Relaxed structures: GaAl3PSb3

In GaAl3PSb3, every Ga atom was replaced by B or In. Each began in the structure of GaAl3PSb3, and the atoms and the lattice relaxed within its symmetry.

GaAl3PSb3 (R3m), relaxed in PBEsol+D3(BJ) (VASP):
{"group": "R3m", "cell": {"a": 4.195, "c": 41.22}, "sites": [["Al", "3a", 0, 0, 0.2518], ["Al", "3a", 0, 0, 0.498], ["Al", "3a", 0, 0, 0.7441], ["Ga", "3a", 0, 0, 0.0052], ["P", "3a", 0, 0, 0.6872], ["Sb", "3a", 0, 0, 0.1879], ["Sb", "3a", 0, 0, 0.4342], ["Sb", "3a", 0, 0, 0.9415]]}

GaAl3PSb3 (R3m), relaxed in r2SCAN+SOC (our DFT code):
{"group": "R3m", "cell": {"a": 4.249, "c": 41.636}, "sites": [["Al", "3a", 0, 0, 0.2518], ["Al", "3a", 0, 0, 0.4981], ["Al", "3a", 0, 0, 0.7445], ["Ga", "3a", 0, 0, 0.0048], ["P", "3a", 0, 0, 0.6877], ["Sb", "3a", 0, 0, 0.1877], ["Sb", "3a", 0, 0, 0.4342], ["Sb", "3a", 0, 0, 0.9411]]}

GaAl3PSb3 (R3m), relaxed in OFR2 (VASP):
{"group": "R3m", "cell": {"a": 4.233, "c": 41.483}, "sites": [["Al", "3a", 0, 0, 0.2518], ["Al", "3a", 0, 0, 0.4981], ["Al", "3a", 0, 0, 0.7445], ["Ga", "3a", 0, 0, 0.0049], ["P", "3a", 0, 0, 0.6875], ["Sb", "3a", 0, 0, 0.1878], ["Sb", "3a", 0, 0, 0.4342], ["Sb", "3a", 0, 0, 0.9412]]}

GaAl3PSb3 (R3m), relaxed in HSE06 (our DFT code):
{"group": "R3m", "cell": {"a": 4.245, "c": 41.614}, "sites": [["Al", "3a", 0, 0, 0.2517], ["Al", "3a", 0, 0, 0.4982], ["Al", "3a", 0, 0, 0.7447], ["Ga", "3a", 0, 0, 0.0048], ["P", "3a", 0, 0, 0.6878], ["Sb", "3a", 0, 0, 0.1877], ["Sb", "3a", 0, 0, 0.4343], ["Sb", "3a", 0, 0, 0.941]]}

GaAl3PSb3 (R3m), relaxed in HSE12s (our DFT code):
{"group": "R3m", "cell": {"a": 4.241, "c": 41.582}, "sites": [["Al", "3a", 0, 0, 0.2553], ["Al", "3a", 0, 0, 0.5018], ["Al", "3a", 0, 0, 0.7483], ["Ga", "3a", 0, 0, 0.9952], ["P", "3a", 0, 0, 0.3122], ["Sb", "3a", 0, 0, 0.059], ["Sb", "3a", 0, 0, 0.5657], ["Sb", "3a", 0, 0, 0.8123]]}

BAl3PSb3 (R3m), unstable to distortion according to a learned potential, relaxed in r2SCAN+SOC (our DFT code):
{"group": "R3m", "cell": {"a": 4.133, "c": 40.681}, "sites": [["Al", "3a", 0, 0, 0.2592], ["Al", "3a", 0, 0, 0.502], ["Al", "3a", 0, 0, 0.7448], ["B", "3a", 0, 0, 0.9973], ["P", "3a", 0, 0, 0.317], ["Sb", "3a", 0, 0, 0.053], ["Sb", "3a", 0, 0, 0.5669], ["Sb", "3a", 0, 0, 0.8099]]}

BAl3PSb3 (R3m), unstable to distortion according to a learned potential, relaxed in OFR2 (VASP):
{"group": "R3m", "cell": {"a": 4.118, "c": 40.613}, "sites": [["Al", "3a", 0, 0, 0.2552], ["Al", "3a", 0, 0, 0.4979], ["Al", "3a", 0, 0, 0.7406], ["B", "3a", 0, 0, 0.0031], ["P", "3a", 0, 0, 0.6829], ["Sb", "3a", 0, 0, 0.1902], ["Sb", "3a", 0, 0, 0.4331], ["Sb", "3a", 0, 0, 0.9471]]}

BAl3PSb3 (R3m), unstable to distortion according to a learned potential, relaxed in HSE06 (our DFT code):
{"group": "R3m", "cell": {"a": 4.117, "c": 40.662}, "sites": [["Al", "3a", 0, 0, 0.259], ["Al", "3a", 0, 0, 0.502], ["Al", "3a", 0, 0, 0.7449], ["B", "3a", 0, 0, 0.9976], ["P", "3a", 0, 0, 0.3169], ["Sb", "3a", 0, 0, 0.053], ["Sb", "3a", 0, 0, 0.5669], ["Sb", "3a", 0, 0, 0.8099]]}

BAl3PSb3 (R3m), unstable to distortion according to a learned potential, relaxed in HSE12s (our DFT code):
{"group": "R3m", "cell": {"a": 4.114, "c": 40.621}, "sites": [["Al", "3a", 0, 0, 0.259], ["Al", "3a", 0, 0, 0.502], ["Al", "3a", 0, 0, 0.7448], ["B", "3a", 0, 0, 0.9976], ["P", "3a", 0, 0, 0.3169], ["Sb", "3a", 0, 0, 0.053], ["Sb", "3a", 0, 0, 0.5669], ["Sb", "3a", 0, 0, 0.8099]]}

InAl3PSb3 (R3m), relaxed in PBEsol+D3(BJ) (VASP):
{"group": "R3m", "cell": {"a": 4.269, "c": 41.713}, "sites": [["Al", "3a", 0, 0, 0.25], ["Al", "3a", 0, 0, 0.4982], ["Al", "3a", 0, 0, 0.7464], ["In", "3a", 0, 0, 0.0052], ["P", "3a", 0, 0, 0.6902], ["Sb", "3a", 0, 0, 0.1867], ["Sb", "3a", 0, 0, 0.435], ["Sb", "3a", 0, 0, 0.9383]]}

InAl3PSb3 (R3m), relaxed in r2SCAN+SOC (our DFT code):
{"group": "R3m", "cell": {"a": 4.322, "c": 42.214}, "sites": [["Al", "3a", 0, 0, 0.2499], ["Al", "3a", 0, 0, 0.4982], ["Al", "3a", 0, 0, 0.7466], ["In", "3a", 0, 0, 0.0051], ["P", "3a", 0, 0, 0.6906], ["Sb", "3a", 0, 0, 0.1866], ["Sb", "3a", 0, 0, 0.435], ["Sb", "3a", 0, 0, 0.938]]}

InAl3PSb3 (R3m), relaxed in HSE12s (our DFT code):
{"group": "R3m", "cell": {"a": 4.313, "c": 42.137}, "sites": [["Al", "3a", 0, 0, 0.2534], ["Al", "3a", 0, 0, 0.5018], ["Al", "3a", 0, 0, 0.7502], ["In", "3a", 0, 0, 0.9949], ["P", "3a", 0, 0, 0.3094], ["Sb", "3a", 0, 0, 0.062], ["Sb", "3a", 0, 0, 0.565], ["Sb", "3a", 0, 0, 0.8134]]}

InAl3PSb3 (R3m), held on the lattice of GaAl3PSb3, relaxed in r2SCAN+SOC (our DFT code):
{"group": "R3m", "cell": {"a": 4.249, "c": 41.635}, "sites": [["Al", "3a", 0, 0, 0.2499], ["Al", "3a", 0, 0, 0.4982], ["Al", "3a", 0, 0, 0.7466], ["In", "3a", 0, 0, 0.0051], ["P", "3a", 0, 0, 0.6904], ["Sb", "3a", 0, 0, 0.1867], ["Sb", "3a", 0, 0, 0.4351], ["Sb", "3a", 0, 0, 0.9381]]}

InAl3PSb3 (R3m), held on the lattice of GaAl3PSb3, relaxed in OFR2 (VASP):
{"group": "R3m", "cell": {"a": 4.233, "c": 41.483}, "sites": [["Al", "3a", 0, 0, 0.2499], ["Al", "3a", 0, 0, 0.4982], ["Al", "3a", 0, 0, 0.7465], ["In", "3a", 0, 0, 0.0051], ["P", "3a", 0, 0, 0.6903], ["Sb", "3a", 0, 0, 0.1867], ["Sb", "3a", 0, 0, 0.4351], ["Sb", "3a", 0, 0, 0.9383]]}

InAl3PSb3 (R3m), held on the lattice of GaAl3PSb3, relaxed in HSE06 (our DFT code):
{"group": "R3m", "cell": {"a": 4.245, "c": 41.614}, "sites": [["Al", "3a", 0, 0, 0.2534], ["Al", "3a", 0, 0, 0.5018], ["Al", "3a", 0, 0, 0.7502], ["In", "3a", 0, 0, 0.9949], ["P", "3a", 0, 0, 0.3096], ["Sb", "3a", 0, 0, 0.0619], ["Sb", "3a", 0, 0, 0.5649], ["Sb", "3a", 0, 0, 0.8133]]}

InAl3PSb3 (R3m), held on the lattice of GaAl3PSb3, relaxed in HSE12s (our DFT code):
{"group": "R3m", "cell": {"a": 4.241, "c": 41.581}, "sites": [["Al", "3a", 0, 0, 0.2498], ["Al", "3a", 0, 0, 0.4982], ["Al", "3a", 0, 0, 0.7465], ["In", "3a", 0, 0, 0.0051], ["P", "3a", 0, 0, 0.6904], ["Sb", "3a", 0, 0, 0.1867], ["Sb", "3a", 0, 0, 0.4351], ["Sb", "3a", 0, 0, 0.9381]]}
